Relaxed structures: AgZnF3

In AgZnF3, every Zn atom was replaced by Mn, Cu, Cd or Hg. Each began in the structure of AgZnF3, and the atoms and the lattice relaxed within its symmetry.

AgZnF3 (Pm-3m), unstable to distortion according to a learned potential, relaxed in r2SCAN (VASP):
{"group": "Pm-3m", "cell": {"a": 3.991}, "sites": [["Ag", "1a", 0, 0, 0], ["F", "3c", 0, 0.5, 0.5], ["Zn", "1b", 0.5, 0.5, 0.5]]}

AgZnF3 (Pm-3m), unstable to distortion according to a learned potential, relaxed in PBEsol (GPAW):
{"group": "Pm-3m", "cell": {"a": 3.988}, "sites": [["Ag", "1a", 0, 0, 0], ["F", "3c", 0, 0.5, 0.5], ["Zn", "1b", 0.5, 0.5, 0.5]]}

AgZnF3 (Pm-3m), unstable to distortion according to a learned potential, relaxed in SCAN (VASP):
{"group": "Pm-3m", "cell": {"a": 3.967}, "sites": [["Ag", "1a", 0, 0, 0], ["F", "3c", 0, 0.5, 0.5], ["Zn", "1b", 0.5, 0.5, 0.5]]}

AgZnF3 (Pm-3m), unstable to distortion according to a learned potential, relaxed in LDA (SIESTA):
{"group": "Pm-3m", "cell": {"a": 3.897}, "sites": [["Ag", "1a", 0, 0, 0], ["F", "3c", 0, 0.5, 0.5], ["Zn", "1b", 0.5, 0.5, 0.5]]}

AgMnF3 (Pm-3m), spin-polarized, unstable to distortion according to a learned potential, relaxed in r2SCAN (VASP) (doubtful):
{"group": "Pm-3m", "cell": {"a": 4.095}, "sites": [["Ag", "1a", 0, 0, 0], ["F", "3c", 0, 0.5, 0.5], ["Mn", "1b", 0.5, 0.5, 0.5]]}

AgMnF3 (Pm-3m), spin-polarized, unstable to distortion according to a learned potential, relaxed in PBEsol (GPAW):
{"group": "Pm-3m", "cell": {"a": 4.085}, "sites": [["Ag", "1a", 0, 0, 0], ["F", "3c", 0, 0.5, 0.5], ["Mn", "1b", 0.5, 0.5, 0.5]]}

AgMnF3 (Pm-3m), spin-polarized, unstable to distortion according to a learned potential, relaxed in SCAN (VASP):
{"group": "Pm-3m", "cell": {"a": 4.074}, "sites": [["Ag", "1a", 0, 0, 0], ["F", "3c", 0, 0.5, 0.5], ["Mn", "1b", 0.5, 0.5, 0.5]]}

AgMnF3 (Pm-3m), spin-polarized, unstable to distortion according to a learned potential, relaxed in LDA (SIESTA):
{"group": "Pm-3m", "cell": {"a": 3.971}, "sites": [["Ag", "1a", 0, 0, 0], ["F", "3c", 0, 0.5, 0.5], ["Mn", "1b", 0.5, 0.5, 0.5]]}

AgCuF3 (Pm-3m), unstable to distortion according to a learned potential, relaxed in r2SCAN (VASP) (doubtful):
{"group": "Pm-3m", "cell": {"a": 3.942}, "sites": [["Ag", "1a", 0, 0, 0], ["Cu", "1b", 0.5, 0.5, 0.5], ["F", "3c", 0, 0.5, 0.5]]}

AgCuF3 (Pm-3m), unstable to distortion according to a learned potential, relaxed in PBEsol (GPAW):
{"group": "Pm-3m", "cell": {"a": 3.95}, "sites": [["Ag", "1a", 0, 0, 0], ["Cu", "1b", 0.5, 0.5, 0.5], ["F", "3c", 0, 0.5, 0.5]]}

AgCuF3 (Pm-3m), unstable to distortion according to a learned potential, relaxed in SCAN (VASP):
{"group": "Pm-3m", "cell": {"a": 3.929}, "sites": [["Ag", "1a", 0, 0, 0], ["Cu", "1b", 0.5, 0.5, 0.5], ["F", "3c", 0, 0.5, 0.5]]}

AgCuF3 (Pm-3m), unstable to distortion according to a learned potential, relaxed in LDA (SIESTA):
{"group": "Pm-3m", "cell": {"a": 3.856}, "sites": [["Ag", "1a", 0, 0, 0], ["Cu", "1b", 0.5, 0.5, 0.5], ["F", "3c", 0, 0.5, 0.5]]}

AgCdF3 (Pm-3m), unstable to distortion according to a learned potential, relaxed in PBEsol (GPAW):
{"group": "Pm-3m", "cell": {"a": 4.318}, "sites": [["Ag", "1a", 0, 0, 0], ["Cd", "1b", 0.5, 0.5, 0.5], ["F", "3c", 0, 0.5, 0.5]]}

AgCdF3 (Pm-3m), unstable to distortion according to a learned potential, relaxed in SCAN (VASP):
{"group": "Pm-3m", "cell": {"a": 4.324}, "sites": [["Ag", "1a", 0, 0, 0], ["Cd", "1b", 0.5, 0.5, 0.5], ["F", "3c", 0, 0.5, 0.5]]}

AgCdF3 (Pm-3m), unstable to distortion according to a learned potential, relaxed in LDA (SIESTA):
{"group": "Pm-3m", "cell": {"a": 4.217}, "sites": [["Ag", "1a", 0, 0, 0], ["Cd", "1b", 0.5, 0.5, 0.5], ["F", "3c", 0, 0.5, 0.5]]}

AgHgF3 (Pm-3m), unstable to distortion according to a learned potential, relaxed in r2SCAN (VASP):
{"group": "Pm-3m", "cell": {"a": 4.472}, "sites": [["Ag", "1a", 0, 0, 0], ["F", "3c", 0, 0.5, 0.5], ["Hg", "1b", 0.5, 0.5, 0.5]]}

AgHgF3 (Pm-3m), unstable to distortion according to a learned potential, relaxed in PBEsol (GPAW):
{"group": "Pm-3m", "cell": {"a": 4.455}, "sites": [["Ag", "1a", 0, 0, 0], ["F", "3c", 0, 0.5, 0.5], ["Hg", "1b", 0.5, 0.5, 0.5]]}

AgHgF3 (Pm-3m), unstable to distortion according to a learned potential, relaxed in SCAN (VASP):
{"group": "Pm-3m", "cell": {"a": 4.455}, "sites": [["Ag", "1a", 0, 0, 0], ["F", "3c", 0, 0.5, 0.5], ["Hg", "1b", 0.5, 0.5, 0.5]]}

AgHgF3 (Pm-3m), unstable to distortion according to a learned potential, relaxed in LDA (SIESTA):
{"group": "Pm-3m", "cell": {"a": 4.323}, "sites": [["Ag", "1a", 0, 0, 0], ["F", "3c", 0, 0.5, 0.5], ["Hg", "1b", 0.5, 0.5, 0.5]]}

AgMnF3 (Pm-3m), held on the lattice of AgZnF3, spin-polarized, relaxed in r2SCAN (VASP):
{"group": "Pm-3m", "cell": {"a": 3.991}, "sites": [["Ag", "1a", 0, 0, 0], ["F", "3c", 0, 0.5, 0.5], ["Mn", "1b", 0.5, 0.5, 0.5]]}

AgMnF3 (Pm-3m), held on the lattice of AgZnF3, spin-polarized, relaxed in PBEsol (GPAW):
{"group": "Pm-3m", "cell": {"a": 3.988}, "sites": [["Ag", "1a", 0, 0, 0], ["F", "3c", 0, 0.5, 0.5], ["Mn", "1b", 0.5, 0.5, 0.5]]}

AgMnF3 (Pm-3m), held on the lattice of AgZnF3, spin-polarized, relaxed in SCAN (VASP):
{"group": "Pm-3m", "cell": {"a": 3.967}, "sites": [["Ag", "1a", 0, 0, 0], ["F", "3c", 0, 0.5, 0.5], ["Mn", "1b", 0.5, 0.5, 0.5]]}

AgMnF3 (Pm-3m), held on the lattice of AgZnF3, spin-polarized, relaxed in LDA (SIESTA):
{"group": "Pm-3m", "cell": {"a": 3.897}, "sites": [["Ag", "1a", 0, 0, 0], ["F", "3c", 0, 0.5, 0.5], ["Mn", "1b", 0.5, 0.5, 0.5]]}
